Relaxed structures: Sn2SiGeO8

One point defect at a time was put into Sn2SiGeO8: O vacancy (site 3 of 4); Ge-on-Sn antisite; Sn interstitial. The perfect cell has 24 atoms. Its lattice was held, and the atoms relaxed.

Sn2SiGeO8 (C2), relaxed in r2SCAN (VASP):
{"group": "C2", "cell": {"a": 7.059, "b": 7.081, "c": 7.588, "beta": 90.4}, "sites": [["Ge", "2a", 0, 0.3361, 0], ["O", "4c", 0.0078, 0.2122, 0.2002], ["O", "4c", 0.0125, 0.7843, 0.3187], ["O", "4c", 0.1888, 0.5324, 0.5254], ["O", "4c", 0.2037, 0.4749, 0.9728], ["Si", "2b", 0, 0.6617, 0.5], ["Sn", "4c", 0.1722, 0.9972, 0.2553]]}

A neutral O vacancy (site 3 of 4) in Sn2SiGeO8 (C2), 24-atom cell, relaxed in r2SCAN (VASP):
23
Lattice="0 7.081 0 -7.0589 0 -0.0253 -3.503 -3.5405 7.5752" pbc="T T T"
Sn -5.751 7.009 0.009
O -3.41 2.042 0.246
O -7.033 5.608 0.431
O -1.495 3.661 1.593
O -4.902 0.26 1.725
Ge -3.473 1.293 1.813
Ge -7.2 4.686 1.923
O -2.057 0.286 2.076
O -5.706 3.777 2.121
O -3.53 2.168 3.349
O -7.329 -1.555 3.47
Sn -8.37 0.072 3.826
Sn -4.762 3.613 3.801
O -7.071 1.438 4.302
O -3.851 -1.829 4.375
O -9.454 -0.033 5.467
O -5.666 3.258 5.479
Si -6.956 2.288 5.696
Si -3.547 -1.125 5.799
O -8.314 3.155 5.919
O -6.754 1.348 6.989
O -3.273 -2.081 7.058
Sn -5.518 -0.173 7.26

A neutral O vacancy (site 3 of 4) in Sn2SiGeO8 (C2), 24-atom cell, relaxed in PBEsol (VASP):
23
Lattice="0 7.0279 0 -7.0395 0 -0.0232 -3.496 -3.5139 7.6569" pbc="T T T"
Sn -5.712 6.961 0.013
O -3.403 2.014 0.251
O -7.008 5.557 0.426
O -1.502 3.635 1.609
O -4.895 0.255 1.751
Ge -3.46 1.294 1.837
Ge -7.177 4.659 1.939
O -2.043 0.274 2.1
O -5.682 3.736 2.139
O -3.51 2.152 3.388
O -7.296 -1.552 3.504
Sn -4.772 3.582 3.844
Sn -8.362 0.067 3.868
O -7.048 1.429 4.346
O -3.841 -1.808 4.417
O -9.42 -0.021 5.534
O -5.639 3.238 5.548
Si -6.945 2.268 5.757
Si -3.54 -1.122 5.861
O -8.307 3.152 5.973
O -3.287 -2.064 7.146
O -6.757 1.337 7.07
Sn -5.495 -0.17 7.349

A neutral Ge-on-Sn antisite in Sn2SiGeO8 (C2), 24-atom cell, relaxed in r2SCAN (VASP):
24
Lattice="0 7.081 0 -7.0589 0 -0.0253 -3.503 -3.5405 7.5752" pbc="T T T"
O -3.311 1.948 0.383
O -7.06 5.717 0.413
O -4.831 0.103 1.643
O -1.506 3.851 1.724
Ge -3.441 1.133 1.935
Ge -7.135 4.84 1.927
O -5.716 3.83 2.118
O -2.007 0.185 2.3
O -3.622 2.069 3.39
O -7.193 -1.365 3.458
Ge -8.237 0.005 3.811
Sn -4.79 3.561 3.809
O -7.244 1.382 4.227
O -3.664 5.039 4.331
O -9.17 -0.241 5.263
O -5.811 3.192 5.413
Si -3.437 -1.121 5.64
Si -7.127 2.262 5.602
O -8.45 3.184 5.806
O -4.718 -0.154 5.904
O -10.306 -1.921 7.022
O -7.01 1.398 6.976
Sn -9.283 -3.503 7.514
Sn -5.768 0.009 7.528

A neutral Sn interstitial in Sn2SiGeO8 (C2), 24-atom cell, relaxed in r2SCAN (VASP):
25
Lattice="0 7.081 0 -7.0589 0 -0.0253 -3.503 -3.5405 7.5752" pbc="T T T"
Sn -6.085 0.15 0.023
O -3.483 2.026 0.312
O -6.96 5.524 0.412
O -1.444 3.631 1.503
O -5.039 0.26 1.706
Ge -6.9 4.329 1.716
O -5.633 3.128 1.856
Ge -3.719 1.472 1.965
Sn -3.545 5.46 2.029
O -2.489 0.184 2.232
O -6.66 4.939 3.363
O -3.726 2.276 3.496
Sn -7.73 0.157 3.587
Sn -5.268 3.48 3.941
O -3.776 4.99 4.218
O -6.87 2.07 4.396
O -9.038 -0.347 5.129
Si -3.369 -1.075 5.448
O -4.663 -0.061 5.627
Si -6.931 2.602 5.947
O -5.613 3.574 5.931
O -8.334 3.361 6.176
O -3.453 -1.814 6.947
O -6.799 1.402 7.041
Sn -5.68 -0.216 7.266

A neutral Sn interstitial in Sn2SiGeO8 (C2), 24-atom cell, relaxed in PBEsol (VASP):
25
Lattice="0 7.0279 0 -7.0395 0 -0.0232 -3.496 -3.5139 7.6569" pbc="T T T"
Sn -6.053 0.171 0.026
O -3.488 2.004 0.319
O -6.976 5.507 0.414
O -1.471 3.633 1.532
O -5.046 0.25 1.735
Ge -6.894 4.341 1.746
O -5.616 3.144 1.885
Ge -3.693 1.437 1.985
Sn -3.512 5.345 2.012
O -2.454 0.151 2.222
O -6.679 4.932 3.41
O -3.708 2.25 3.516
Sn -7.71 0.127 3.639
Sn -5.261 3.452 3.982
O -3.749 4.93 4.254
O -6.824 2.025 4.474
O -9.008 -0.341 5.205
Si -3.371 -1.071 5.491
O -4.683 -0.057 5.664
Si -6.896 2.585 6.029
O -5.597 3.596 5.983
O -8.329 3.324 6.232
O -3.478 -1.776 7.028
O -6.744 1.408 7.168
Sn -5.632 -0.249 7.345
